Relaxed structures: SrPbSi

In SrPbSi, a fraction x of the Si atoms was replaced by Ge. Every composition used one cell of 12 atoms with 4 of these sites, and the atoms and the lattice relaxed.

SrPbSi (Pnma), relaxed in r2SCAN (VASP):
{"group": "Pnma", "cell": {"a": 7.605, "b": 4.603, "c": 9.878}, "sites": [["Pb", "4c", 0.1632, 0.25, 0.4328], ["Si", "4c", 0.2173, 0.75, 0.6079], ["Sr", "4c", 0.0122, 0.25, 0.8163]]}

SrPbSi (Pnma), relaxed in PBEsol (VASP):
{"group": "Pnma", "cell": {"a": 7.501, "b": 4.635, "c": 9.531}, "sites": [["Pb", "4c", 0.1636, 0.25, 0.4312], ["Si", "4c", 0.2185, 0.75, 0.6125], ["Sr", "4c", 0.0122, 0.25, 0.8176]]}

Sr4Pb4Si3Ge (Pm), relaxed in PBEsol (VASP):
{"group": "Pm", "cell": {"a": 7.54, "b": 4.639, "c": 9.558, "beta": 90.19}, "sites": [["Ge", "1b", 0.7791, 0.5, 0.6166], ["Pb", "1a", 0.3368, 0, 0.0688], ["Pb", "1a", 0.8378, 0, 0.427], ["Pb", "1b", 0.1663, 0.5, 0.5668], ["Pb", "1b", 0.6618, 0.5, 0.9348], ["Si", "1a", 0.2192, 0, 0.3857], ["Si", "1a", 0.7187, 0, 0.1133], ["Si", "1b", 0.2814, 0.5, 0.8879], ["Sr", "1a", 0.4854, 0, 0.6828], ["Sr", "1a", 0.9879, 0, 0.8187], ["Sr", "1b", 0.0131, 0.5, 0.1818], ["Sr", "1b", 0.5123, 0.5, 0.3158]]}

Sr2Pb2SiGe (Pmn21), relaxed in PBEsol (VASP):
{"group": "Pmn2_1", "cell": {"a": 4.63, "b": 7.589, "c": 9.603}, "sites": [["Ge", "2a", 0, 0.0293, 0.117], ["Pb", "2a", 0, 0.4163, 0.067], ["Pb", "2a", 0, 0.9098, 0.4307], ["Si", "2a", 0, 0.5303, 0.3859], ["Sr", "2a", 0, 0.2654, 0.6825], ["Sr", "2a", 0, 0.7623, 0.8169]]}

Sr4Pb4SiGe3 (Pm), relaxed in PBEsol (VASP):
{"group": "Pm", "cell": {"a": 7.614, "b": 4.647, "c": 9.616, "beta": 90.15}, "sites": [["Ge", "1a", 0.2777, 0, 0.1176], ["Ge", "1a", 0.7791, 0, 0.3832], ["Ge", "1b", 0.7218, 0.5, 0.8818], ["Pb", "1a", 0.1645, 0, 0.4366], ["Pb", "1a", 0.6623, 0, 0.0677], ["Pb", "1b", 0.3353, 0.5, 0.9287], ["Pb", "1b", 0.8405, 0.5, 0.569], ["Si", "1b", 0.22, 0.5, 0.6148], ["Sr", "1a", 0.0154, 0, 0.8157], ["Sr", "1a", 0.5132, 0, 0.6827], ["Sr", "1b", 0.4847, 0.5, 0.3188], ["Sr", "1b", 0.9854, 0.5, 0.1834]]}

SrPbGe (Pnma), relaxed in PBEsol (VASP):
{"group": "Pnma", "cell": {"a": 7.632, "b": 4.663, "c": 9.64}, "sites": [["Ge", "4c", 0.2224, 0.75, 0.6178], ["Pb", "4c", 0.1626, 0.25, 0.4323], ["Sr", "4c", 0.0154, 0.25, 0.8168]]}
